Relaxed structures from a DFT study of C on O's site in SnO (P4/nmm)

They can include metastable forms and reference structures, such as a clean host or a free molecule. Learned potentials proposed many of the starting structures, and made any amorphous part.

A periodic cell (CO23Sn24, charge -2), relaxed in r2SCAN+rVV10:
48
Lattice="7.5891 -3.7946 4.7668 3.7946 7.5891 -4.7668 -3.7946 7.5891 4.7668" pbc="T T T"
Sn 2.83 6.587 -1.167
Sn 6.681 6.67 -1.154
Sn 2.853 10.498 -1.165
Sn 2.812 2.778 -1.124
O 4.879 2.978 -0.051
O 2.834 8.545 -0.07
C 2.846 0.944 0.013
O 0.831 2.928 0.023
O 6.742 4.844 0.014
O 4.735 6.625 -0.045
O 0.966 6.665 0.042
O 6.629 8.537 0.021
O 4.729 10.429 0.006
O 0.942 10.467 -0.013
O 0.815 14.094 -0.028
O 8.527 2.864 0.058
O 2.841 4.728 0.068
O 2.862 12.348 0.09
Sn 0.992 0.945 1.12
Sn 4.704 0.974 1.097
Sn 4.774 4.753 1.132
Sn 8.624 4.79 1.135
Sn 4.713 8.528 1.125
Sn 0.937 4.75 1.186
Sn 0.982 8.563 1.153
Sn 0.917 12.328 1.182
Sn 6.656 -0.912 3.57
Sn 2.835 2.816 3.606
Sn 6.661 2.864 3.604
Sn 2.835 6.597 3.59
Sn -0.96 6.703 3.644
Sn 6.595 10.382 3.62
Sn 2.89 10.486 3.592
Sn 6.597 6.632 3.656
O 2.865 8.547 4.615
O 6.632 -2.864 4.653
O 4.754 2.842 4.732
O 4.81 -0.888 4.755
O 6.644 1.027 4.751
O 2.875 4.643 4.753
O 6.649 4.766 4.826
O 1.083 6.543 4.776
O 4.672 6.579 4.79
O 6.524 8.464 4.821
Sn 4.794 0.986 5.931
Sn 0.97 4.748 5.933
Sn 4.724 4.707 5.931
Sn 4.648 8.508 5.94

A periodic cell (CO23Sn24), relaxed in r2SCAN+rVV10:
48
Lattice="7.5891 -3.7946 4.7668 3.7946 7.5891 -4.7668 -3.7946 7.5891 4.7668" pbc="T T T"
Sn 2.868 6.6 -1.173
Sn 2.857 10.475 -1.167
Sn 2.836 2.804 -1.106
Sn 6.675 6.684 -1.115
O 2.844 8.532 -0.065
C 2.848 0.956 0.022
O 4.87 2.945 -0.029
O 0.821 2.962 -0.009
O 2.865 4.699 0.04
O 6.74 4.814 0.004
O 0.948 6.623 -0.038
O 4.746 6.629 0.002
O 0.951 10.449 -0.019
O 4.706 10.45 0.023
O 0.812 14.131 0.024
O 8.539 2.837 0.062
O 6.641 8.568 0.061
Sn 0.967 0.967 1.111
Sn 4.743 0.953 1.06
Sn 4.788 4.745 1.136
Sn 0.923 4.773 1.146
Sn 0.964 8.533 1.114
Sn 8.602 4.772 1.158
Sn 4.705 8.541 1.157
Sn 0.912 12.308 1.164
Sn 6.606 -0.895 3.6
Sn 2.821 2.825 3.618
Sn 6.623 2.841 3.576
Sn 2.839 6.586 3.581
Sn 6.625 6.63 3.61
Sn 6.604 10.4 3.635
Sn 2.894 10.472 3.613
Sn -0.974 6.684 3.695
O 6.65 -2.829 4.696
O 4.742 2.855 4.736
O 6.657 4.731 4.745
O 4.704 6.585 4.747
O 2.852 8.519 4.682
O 4.783 -0.879 4.818
O 6.612 1.019 4.758
O 2.87 4.67 4.765
O -0.941 4.791 4.81
O 1.051 6.549 4.754
O 6.572 8.47 4.785
Sn 4.747 4.721 5.91
Sn 0.966 4.753 5.935
Sn 4.704 8.482 5.921
Sn 4.776 1.017 5.955

A periodic cell (CO23Sn24, charge -1, atomic moments summing to 0.7 μB), relaxed in r2SCAN+rVV10:
48
Lattice="7.5891 -3.7946 4.7668 3.7946 7.5891 -4.7668 -3.7946 7.5891 4.7668" pbc="T T T"
Sn 2.85 6.602 -1.172
Sn 2.857 10.496 -1.171
Sn 2.823 2.804 -1.113
Sn 6.678 6.69 -1.135
O 2.838 8.549 -0.077
C 2.853 0.957 0.013
O 0.814 2.955 -0.001
O 4.879 2.968 -0.049
O 6.738 4.84 0.004
O 4.738 6.633 -0.025
O 0.959 6.652 -0.005
O 6.635 8.562 0.042
O 4.718 10.449 0.01
O 0.949 10.471 -0.026
O 0.816 14.119 -0.014
O 8.532 2.859 0.059
O 2.848 4.715 0.051
Sn 0.981 0.971 1.097
Sn 4.732 0.969 1.075
Sn 4.78 4.755 1.132
Sn 8.608 4.789 1.141
Sn 4.707 8.545 1.134
Sn 0.972 8.557 1.122
Sn 0.924 4.772 1.162
Sn 0.914 12.324 1.167
Sn 6.62 -0.896 3.572
Sn 2.829 2.827 3.607
Sn 6.645 2.863 3.58
Sn 2.845 6.597 3.575
Sn 6.613 6.64 3.624
Sn 6.596 10.399 3.621
Sn 2.898 10.49 3.593
Sn -0.962 6.699 3.664
O 2.857 8.542 4.639
O 6.638 -2.839 4.67
O 6.629 1.034 4.745
O 4.752 2.856 4.723
O 4.798 -0.869 4.788
O 2.871 4.662 4.752
O -0.931 4.793 4.824
O 6.655 4.757 4.776
O 1.075 6.56 4.759
O 4.69 6.583 4.76
O 6.547 8.475 4.796
Sn 4.786 1.014 5.939
Sn 4.735 4.718 5.914
Sn 0.974 4.761 5.928
Sn 4.676 8.5 5.92

A periodic cell (CO49Sn50), relaxed in r2SCAN+rVV10:
100
Lattice="0 -11.3837 4.7668 -7.5891 3.7946 9.5336 -11.3837 3.7946 -4.7668" pbc="T T T"
Sn -8.531 -0.981 -1.163
Sn -12.357 -0.933 -1.175
Sn -8.531 2.843 -1.178
Sn -12.316 2.852 -1.179
O -10.541 -4.625 -0.011
O -8.531 -2.866 0.045
O -12.396 -2.777 -0.003
O -4.678 -2.786 -0.006
O -10.431 -0.961 -0.033
O -6.631 -0.962 -0.024
O -2.796 -0.931 0
O -12.329 0.942 -0.003
O -8.531 0.939 -0.031
O -4.722 0.938 0.015
O -10.426 2.835 -0.013
O -14.214 2.854 -0.019
Sn -10.412 -6.637 1.086
Sn -6.663 -6.642 1.089
Sn -10.426 0.939 1.134
Sn -6.64 0.941 1.141
Sn -14.239 0.963 1.135
Sn -2.796 0.959 1.134
Sn -10.469 -2.823 1.156
Sn -6.607 -2.831 1.158
Sn -2.843 -2.848 1.16
Sn -14.218 4.753 1.157
Sn -4.744 -8.542 3.592
Sn -0.959 -8.494 3.591
Sn -12.318 -4.746 3.598
Sn -8.536 -4.738 3.611
Sn -4.767 -4.728 3.576
Sn -12.34 -0.939 3.61
Sn -8.525 -0.949 3.605
Sn -4.74 -0.932 3.609
Sn -12.313 2.826 3.614
Sn -8.526 2.83 3.604
Sn -16.128 2.876 3.627
O -0.907 -10.421 4.696
O -12.322 -6.646 4.75
O -4.744 -6.64 4.726
O -2.887 -4.709 4.74
O -10.433 -0.943 4.749
O -6.631 -8.549 4.755
O -2.836 -8.535 4.759
O -8.53 -6.643 4.762
O -14.216 -4.744 4.753
O -10.433 -4.735 4.767
O -6.632 -4.734 4.764
O -12.343 -2.837 4.763
O -8.535 -2.845 4.772
O -4.756 -2.824 4.751
O -14.239 -0.938 4.761
O -6.632 -0.935 4.765
O -8.523 0.936 4.763
O -4.736 0.948 4.785
O -16.131 0.967 4.765
O -12.339 0.952 4.785
O -10.402 2.814 4.762
O -6.637 2.843 4.758
O -14.232 2.852 4.76
O -12.273 4.682 4.776
O -16.133 4.767 4.82
O -18.131 6.529 4.767
Sn -10.428 -6.647 5.91
Sn -6.632 -6.64 5.903
Sn -2.874 -6.61 5.904
Sn -14.235 -2.847 5.913
Sn -10.443 -2.839 5.916
Sn -6.634 -2.834 5.916
Sn -14.245 0.944 5.933
Sn -10.421 0.937 5.92
Sn -6.631 0.959 5.934
Sn -18.055 4.726 5.934
Sn -14.199 4.725 5.932
Sn -4.736 -8.546 8.377
Sn -12.318 -4.785 8.37
Sn -16.122 -4.719 8.443
Sn -8.544 -4.732 8.39
Sn -4.747 -4.728 8.372
Sn -16.129 -0.968 8.436
Sn -8.557 -0.974 8.382
Sn -12.327 -0.923 8.358
Sn -8.535 2.815 8.359
Sn -12.299 2.861 8.373
O -8.53 -6.639 9.523
O -4.745 -6.642 9.516
O -14.125 -4.859 9.53
O -10.447 -4.744 9.547
O -6.644 -4.73 9.531
O -12.37 -2.856 9.473
C -16.126 -2.841 9.534
O -10.477 -0.972 9.531
O -6.644 -0.945 9.53
O -14.119 -0.841 9.526
O -8.595 0.883 9.531
O -8.553 -2.838 9.566
Sn -10.412 -6.666 10.695
Sn -6.63 -6.641 10.682
Sn -10.487 -2.848 10.682
Sn -6.632 -2.848 10.706

A periodic cell (CO49Sn50, charge -1, atomic moments summing to 0.7 μB), relaxed in r2SCAN+rVV10:
100
Lattice="0 -11.3837 4.7668 -7.5891 3.7946 9.5336 -11.3837 3.7946 -4.7668" pbc="T T T"
Sn -8.53 -0.992 -1.165
Sn -12.363 -0.938 -1.172
Sn -12.32 2.844 -1.187
Sn -8.532 2.833 -1.184
O -10.541 -4.616 -0.012
O -12.401 -2.774 0.007
O -4.676 -2.784 -0.019
O -10.436 -0.962 -0.037
O -6.623 -0.956 -0.031
O -2.789 -0.929 -0.001
O -12.332 0.936 0.004
O -8.532 0.932 -0.032
O -4.716 0.938 0.024
O -14.22 2.845 -0.022
O -10.425 2.828 -0.018
O -8.526 -2.85 0.062
Sn -6.67 -6.654 1.097
Sn -10.402 -6.633 1.094
Sn -10.427 0.932 1.129
Sn -6.635 0.935 1.137
Sn -14.243 0.962 1.136
Sn -2.78 0.957 1.131
Sn -10.462 -2.826 1.157
Sn -6.6 -2.834 1.154
Sn -2.843 -2.85 1.153
Sn -14.219 4.744 1.159
Sn -4.737 -8.549 3.588
Sn -0.955 -8.493 3.591
Sn -12.325 -4.748 3.593
Sn -8.536 -4.744 3.6
Sn -4.767 -4.732 3.57
Sn -8.526 -0.955 3.596
Sn -12.339 -0.945 3.611
Sn -4.741 -0.935 3.606
Sn -12.308 2.822 3.604
Sn -8.519 2.827 3.598
Sn -16.13 2.877 3.623
O -0.915 -10.418 4.678
O -6.633 -8.556 4.748
O -12.32 -6.648 4.74
O -4.747 -6.646 4.722
O -2.893 -4.71 4.748
O -10.43 -0.954 4.745
O -8.524 0.932 4.749
O -14.222 2.847 4.74
O -2.833 -8.529 4.766
O -8.528 -6.647 4.751
O -14.224 -4.749 4.761
O -10.432 -4.74 4.756
O -6.636 -4.739 4.76
O -8.534 -2.851 4.762
O -12.344 -2.837 4.769
O -4.759 -2.823 4.75
O -14.239 -0.939 4.762
O -6.638 -0.945 4.754
O -12.326 0.946 4.774
O -4.738 0.944 4.787
O -16.13 0.968 4.77
O -10.393 2.812 4.752
O -6.637 2.838 4.76
O -16.135 4.74 4.828
O -12.268 4.669 4.77
O -18.133 6.522 4.767
Sn -10.431 -6.652 5.898
Sn -6.632 -6.646 5.894
Sn -2.877 -6.613 5.907
Sn -14.237 -2.848 5.917
Sn -10.441 -2.847 5.913
Sn -6.636 -2.837 5.909
Sn -14.238 0.949 5.933
Sn -10.416 0.934 5.914
Sn -6.635 0.95 5.935
Sn -18.058 4.72 5.927
Sn -14.202 4.716 5.925
Sn -12.331 -0.931 8.349
Sn -4.735 -8.551 8.382
Sn -12.324 -4.794 8.36
Sn -16.128 -4.719 8.423
Sn -8.546 -4.734 8.386
Sn -4.747 -4.723 8.376
Sn -16.126 -0.976 8.423
Sn -8.568 -0.978 8.373
Sn -8.528 2.818 8.353
Sn -12.29 2.863 8.369
O -12.361 -2.869 9.445
O -8.521 -6.643 9.514
O -4.747 -6.641 9.515
O -14.124 -4.874 9.523
O -10.446 -4.759 9.535
O -6.644 -4.728 9.529
C -16.124 -2.847 9.526
O -10.484 -0.975 9.53
O -6.657 -0.951 9.511
O -14.113 -0.841 9.526
O -8.599 0.876 9.519
O -8.567 -2.849 9.558
Sn -10.409 -6.671 10.688
Sn -6.631 -6.641 10.681
Sn -10.501 -2.856 10.671
Sn -6.641 -2.843 10.705

A periodic cell (CO49Sn50, charge -2), relaxed in r2SCAN+rVV10:
100
Lattice="0 -11.3837 4.7668 -7.5891 3.7946 9.5336 -11.3837 3.7946 -4.7668" pbc="T T T"
Sn -8.521 -1.009 -1.159
Sn -12.364 -0.942 -1.159
Sn -12.32 2.841 -1.193
Sn -8.525 2.822 -1.187
O -10.525 -4.598 -0.011
O -12.402 -2.768 0.023
O -4.66 -2.771 -0.039
O -10.436 -0.96 -0.039
O -6.603 -0.941 -0.042
O -2.773 -0.92 0.011
O -12.33 0.931 0.014
O -8.527 0.924 -0.039
O -4.698 0.941 0.045
O -14.219 2.841 -0.016
O -10.418 2.824 -0.021
O -8.51 -2.824 0.091
Sn -6.69 -6.662 1.12
Sn -10.372 -6.631 1.12
Sn -2.839 -2.851 1.147
Sn -6.583 -2.826 1.143
Sn -10.422 0.927 1.124
Sn -6.623 0.929 1.132
Sn -14.241 0.963 1.142
Sn -2.748 0.964 1.13
Sn -10.444 -2.823 1.159
Sn -14.215 4.743 1.169
Sn -4.725 -8.559 3.584
Sn -0.938 -8.488 3.598
Sn -8.525 -4.75 3.591
Sn -12.321 -4.75 3.58
Sn -4.754 -4.737 3.563
Sn -12.333 -0.953 3.619
Sn -8.523 -0.962 3.588
Sn -4.731 -0.938 3.604
Sn -12.298 2.822 3.599
Sn -8.507 2.827 3.597
Sn -16.128 2.881 3.623
O -0.912 -10.409 4.653
O -6.632 -8.564 4.746
O -8.52 -6.651 4.741
O -4.743 -6.656 4.71
O -12.313 -6.644 4.726
O -10.424 -4.743 4.744
O -4.754 -2.817 4.749
O -6.638 -0.956 4.743
O -8.521 0.928 4.732
O -14.204 2.843 4.721
O -10.374 2.813 4.75
O -2.821 -8.524 4.77
O -14.229 -4.752 4.769
O -6.628 -4.745 4.758
O -2.895 -4.711 4.769
O -8.525 -2.86 4.752
O -12.342 -2.838 4.784
O -10.421 -0.968 4.751
O -14.235 -0.937 4.775
O -12.304 0.941 4.763
O -4.737 0.937 4.797
O -16.121 0.977 4.783
O -6.632 2.832 4.774
O -16.137 4.701 4.846
O -12.254 4.657 4.769
O -18.135 6.512 4.781
Sn -10.429 -6.653 5.887
Sn -6.622 -6.653 5.884
Sn -2.873 -6.622 5.911
Sn -14.237 -2.851 5.922
Sn -10.432 -2.856 5.913
Sn -6.63 -2.839 5.902
Sn -10.405 0.932 5.908
Sn -6.635 0.937 5.943
Sn -14.226 0.958 5.938
Sn -18.058 4.705 5.914
Sn -14.204 4.707 5.914
Sn -4.732 -8.56 8.388
Sn -12.332 -4.802 8.359
Sn -16.133 -4.703 8.397
Sn -8.538 -4.733 8.385
Sn -4.74 -4.71 8.386
Sn -16.109 -0.993 8.4
Sn -8.576 -0.987 8.372
Sn -12.33 -0.942 8.357
Sn -8.519 2.825 8.36
Sn -12.271 2.877 8.372
O -12.348 -2.885 9.418
O -8.502 -6.641 9.508
O -4.744 -6.64 9.507
O -14.127 -4.893 9.517
O -10.438 -4.776 9.522
O -6.635 -4.722 9.536
C -16.122 -2.848 9.515
O -10.488 -0.983 9.544
O -6.668 -0.965 9.49
O -14.095 -0.836 9.541
O -8.606 0.863 9.506
O -8.579 -2.861 9.552
Sn -10.401 -6.67 10.682
Sn -6.624 -6.638 10.682
Sn -10.515 -2.872 10.661
Sn -6.645 -2.837 10.709

A periodic cell (CO23Sn24), relaxed in HSE06:
48
Lattice="7.5891 -3.7946 4.7668 3.7946 7.5891 -4.7668 -3.7946 7.5891 4.7668" pbc="T T T"
Sn 2.867 6.603 -1.164
Sn 2.856 10.472 -1.157
Sn 2.837 2.811 -1.095
Sn 6.671 6.686 -1.11
O 2.843 8.531 -0.062
C 2.854 0.952 0.019
O 4.876 2.944 -0.026
O 0.816 2.964 -0.009
O 2.865 4.697 0.036
O 6.738 4.819 -0.003
O 0.951 6.623 -0.04
O 4.744 6.624 -0.001
O 4.704 10.448 0.018
O 0.954 10.451 -0.018
O 0.813 14.13 0.024
O 8.538 2.833 0.066
O 6.643 8.565 0.06
Sn 4.751 0.95 1.056
Sn 0.966 0.969 1.099
Sn 4.785 4.742 1.127
Sn 0.924 4.776 1.129
Sn 8.591 4.773 1.15
Sn 0.964 8.532 1.102
Sn 4.709 8.54 1.143
Sn 0.913 12.308 1.155
Sn 6.601 -0.893 3.621
Sn 2.826 2.823 3.637
Sn 6.623 2.84 3.592
Sn 2.841 6.589 3.595
Sn 6.626 6.63 3.618
Sn 2.896 10.469 3.622
Sn -0.972 6.678 3.697
Sn 6.604 10.404 3.651
O 6.645 -2.827 4.705
O 4.745 2.858 4.743
O 6.661 4.732 4.743
O 4.704 6.582 4.745
O 2.849 8.519 4.688
O 4.778 -0.876 4.818
O 6.611 1.023 4.761
O 2.874 4.666 4.766
O -0.944 4.797 4.802
O 1.051 6.552 4.754
O 6.569 8.466 4.787
Sn 4.776 1.015 5.943
Sn 4.751 4.725 5.897
Sn 0.963 4.752 5.913
Sn 4.703 8.478 5.91

A periodic cell (CO23Sn24, charge -1, net moment 1 μB), relaxed in HSE06:
48
Lattice="7.5891 -3.7946 4.7668 3.7946 7.5891 -4.7668 -3.7946 7.5891 4.7668" pbc="T T T"
Sn 2.848 6.607 -1.163
Sn 2.856 10.493 -1.16
Sn 2.83 2.811 -1.112
Sn 6.676 6.689 -1.13
O 2.837 8.549 -0.071
C 2.852 0.956 0.011
O 0.822 2.954 0.002
O 4.881 2.968 -0.043
O 2.849 4.718 0.043
O 6.741 4.844 -0.002
O 4.737 6.633 -0.029
O 0.959 6.652 -0.009
O 6.635 8.56 0.038
O 4.717 10.446 0.004
O 0.95 10.471 -0.022
O 0.815 14.12 -0.012
O 8.531 2.857 0.06
Sn 0.973 0.97 1.095
Sn 4.738 0.965 1.066
Sn 0.929 4.773 1.144
Sn 4.778 4.755 1.116
Sn 8.605 4.789 1.13
Sn 4.71 8.546 1.122
Sn 0.97 8.553 1.11
Sn 0.919 12.328 1.152
Sn 6.628 -0.894 3.598
Sn 2.832 2.826 3.621
Sn 6.641 2.859 3.595
Sn 2.841 6.603 3.589
Sn 6.614 6.643 3.635
Sn 6.597 10.403 3.638
Sn 2.895 10.483 3.61
Sn -0.964 6.69 3.672
O 2.859 8.54 4.647
O 6.633 -2.838 4.673
O 4.751 2.858 4.731
O 4.797 -0.869 4.784
O 6.627 1.038 4.752
O 2.873 4.66 4.753
O -0.933 4.792 4.818
O 6.655 4.758 4.771
O 1.073 6.559 4.76
O 4.689 6.585 4.759
O 6.545 8.473 4.799
Sn 4.785 1.01 5.927
Sn 4.737 4.724 5.899
Sn 0.968 4.758 5.91
Sn 4.677 8.501 5.912

A periodic cell (CO23Sn24, charge -2), relaxed in HSE06:
48
Lattice="7.5891 -3.7946 4.7668 3.7946 7.5891 -4.7668 -3.7946 7.5891 4.7668" pbc="T T T"
Sn 2.828 6.594 -1.154
Sn 2.813 2.784 -1.125
Sn 6.679 6.674 -1.144
Sn 2.854 10.498 -1.147
O 2.833 8.549 -0.062
C 2.848 0.945 0.014
O 0.831 2.929 0.028
O 4.882 2.978 -0.047
O 6.741 4.85 0.007
O 4.732 6.628 -0.047
O 0.962 6.665 0.035
O 6.629 8.535 0.023
O 4.734 10.427 -0.001
O 0.941 10.466 -0.012
O 0.815 14.092 -0.032
O 8.525 2.865 0.062
O 2.837 4.734 0.065
O 2.868 12.346 0.091
Sn 0.99 0.949 1.121
Sn 4.709 0.969 1.103
Sn 4.768 4.753 1.116
Sn 8.618 4.79 1.119
Sn 4.715 8.532 1.113
Sn 0.974 8.557 1.133
Sn 0.938 4.752 1.171
Sn 0.923 12.329 1.166
Sn 6.662 -0.915 3.587
Sn 2.841 2.812 3.618
Sn 6.654 2.86 3.615
Sn 2.84 6.602 3.602
Sn -0.959 6.698 3.649
Sn 6.592 10.384 3.636
Sn 2.89 10.477 3.609
Sn 6.598 6.637 3.665
O 2.872 8.543 4.617
O 6.623 -2.864 4.652
O 4.754 2.839 4.739
O 4.811 -0.885 4.752
O 6.641 1.03 4.755
O 2.878 4.638 4.75
O 6.642 4.768 4.819
O 1.091 6.542 4.781
O 4.673 6.573 4.793
O 6.522 8.462 4.822
Sn 4.794 0.982 5.921
Sn 0.972 4.745 5.919
Sn 4.721 4.705 5.92
Sn 4.651 8.508 5.924

A periodic cell (CO23Sn24), relaxed in DD-RSH-CAM:
48
Lattice="7.5891 -3.7946 4.7668 3.7946 7.5891 -4.7668 -3.7946 7.5891 4.7668" pbc="T T T"
Sn 2.838 2.827 -1.081
Sn 2.866 6.608 -1.145
Sn 6.672 6.685 -1.092
Sn 2.855 10.467 -1.139
O 2.841 8.532 -0.056
C 2.853 0.952 0.021
O 4.88 2.947 -0.024
O 0.812 2.969 -0.009
O 2.864 4.703 0.035
O 6.737 4.819 -0.004
O 0.947 6.622 -0.04
O 4.745 6.626 -0.002
O 0.952 10.45 -0.019
O 4.706 10.448 0.014
O 0.809 14.126 0.022
O 8.539 2.834 0.063
O 6.645 8.567 0.058
Sn 4.768 0.949 1.039
Sn 0.949 0.969 1.086
Sn 4.784 4.745 1.108
Sn 0.924 4.777 1.111
Sn 8.586 4.772 1.132
Sn 0.962 8.532 1.085
Sn 4.711 8.542 1.126
Sn 0.913 12.308 1.134
Sn 6.6 -0.895 3.639
Sn 6.622 2.84 3.61
Sn 2.843 6.589 3.613
Sn 6.625 6.63 3.635
Sn 2.895 10.468 3.64
Sn 2.829 2.824 3.653
Sn -0.971 6.661 3.713
Sn 6.604 10.405 3.666
O 6.639 -2.827 4.708
O 4.747 2.857 4.745
O 6.659 4.731 4.741
O 4.706 6.583 4.747
O 2.855 8.518 4.69
O 4.779 -0.876 4.818
O 6.608 1.023 4.761
O 2.875 4.665 4.766
O -0.942 4.791 4.801
O 1.057 6.546 4.755
O 6.569 8.467 4.785
Sn 4.775 1.013 5.925
Sn 0.965 4.749 5.897
Sn 4.75 4.725 5.88
Sn 4.707 8.481 5.893

A periodic cell (CO23Sn24, charge -1, net moment 1 μB), relaxed in DD-RSH-CAM:
48
Lattice="7.5891 -3.7946 4.7668 3.7946 7.5891 -4.7668 -3.7946 7.5891 4.7668" pbc="T T T"
Sn 2.831 2.825 -1.095
Sn 2.849 6.612 -1.144
Sn 6.677 6.689 -1.112
Sn 2.854 10.488 -1.142
O 2.836 8.549 -0.065
C 2.852 0.955 0.013
O 0.816 2.959 0
O 4.887 2.972 -0.041
O 2.849 4.724 0.042
O 6.739 4.844 -0.005
O 4.738 6.635 -0.028
O 0.956 6.652 -0.011
O 6.637 8.561 0.036
O 4.719 10.446 0.001
O 0.948 10.469 -0.023
O 0.811 14.116 -0.012
O 8.532 2.858 0.057
Sn 0.958 0.972 1.079
Sn 4.753 0.963 1.051
Sn 0.929 4.774 1.126
Sn 4.777 4.758 1.098
Sn 8.598 4.788 1.112
Sn 4.713 8.548 1.104
Sn 0.967 8.553 1.092
Sn 0.918 12.327 1.134
Sn 6.625 -0.895 3.614
Sn 2.835 2.829 3.639
Sn 6.639 2.858 3.612
Sn 2.845 6.604 3.607
Sn 2.895 10.481 3.626
Sn 6.613 6.643 3.651
Sn -0.965 6.675 3.688
Sn 6.597 10.405 3.654
O 6.627 -2.837 4.677
O 4.752 2.857 4.734
O 2.864 8.539 4.651
O 4.797 -0.868 4.784
O 6.625 1.037 4.752
O 2.875 4.66 4.753
O -0.933 4.786 4.817
O 6.653 4.757 4.769
O 1.079 6.554 4.76
O 4.691 6.586 4.761
O 6.545 8.473 4.796
Sn 4.783 1.009 5.91
Sn 4.737 4.724 5.882
Sn 0.969 4.756 5.893
Sn 4.683 8.504 5.894

A periodic cell (CO23Sn24, charge -2), relaxed in DD-RSH-CAM:
48
Lattice="7.5891 -3.7946 4.7668 3.7946 7.5891 -4.7668 -3.7946 7.5891 4.7668" pbc="T T T"
Sn 2.816 2.801 -1.111
Sn 2.83 6.602 -1.136
Sn 6.679 6.674 -1.128
Sn 2.851 10.491 -1.129
O 2.832 8.549 -0.051
C 2.848 0.943 0.015
O 0.827 2.934 0.024
O 4.89 2.983 -0.043
O 6.74 4.851 0.001
O 4.734 6.632 -0.046
O 0.96 6.667 0.031
O 6.63 8.536 0.02
O 4.736 10.425 -0.005
O 0.938 10.464 -0.01
O 0.808 14.088 -0.028
O 8.525 2.866 0.058
O 2.838 4.744 0.062
O 2.867 12.336 0.088
Sn 0.974 0.954 1.108
Sn 4.725 0.966 1.089
Sn 0.94 4.753 1.15
Sn 4.769 4.757 1.098
Sn 8.608 4.788 1.102
Sn 4.719 8.535 1.098
Sn 0.969 8.555 1.116
Sn 0.923 12.328 1.148
Sn 6.659 -0.917 3.606
Sn 2.845 2.815 3.637
Sn 6.651 2.857 3.632
Sn 2.843 6.605 3.622
Sn 2.889 10.472 3.624
Sn 6.598 6.637 3.68
Sn -0.963 6.68 3.663
Sn 6.593 10.389 3.652
O 2.882 8.542 4.624
O 6.613 -2.864 4.658
O 4.754 2.838 4.744
O 4.809 -0.886 4.752
O 6.638 1.03 4.756
O 2.881 4.637 4.752
O 6.641 4.767 4.814
O 1.097 6.535 4.779
O 4.677 6.574 4.794
O 6.522 8.462 4.816
Sn 4.793 0.98 5.904
Sn 0.971 4.743 5.899
Sn 4.723 4.707 5.9
Sn 4.659 8.511 5.908
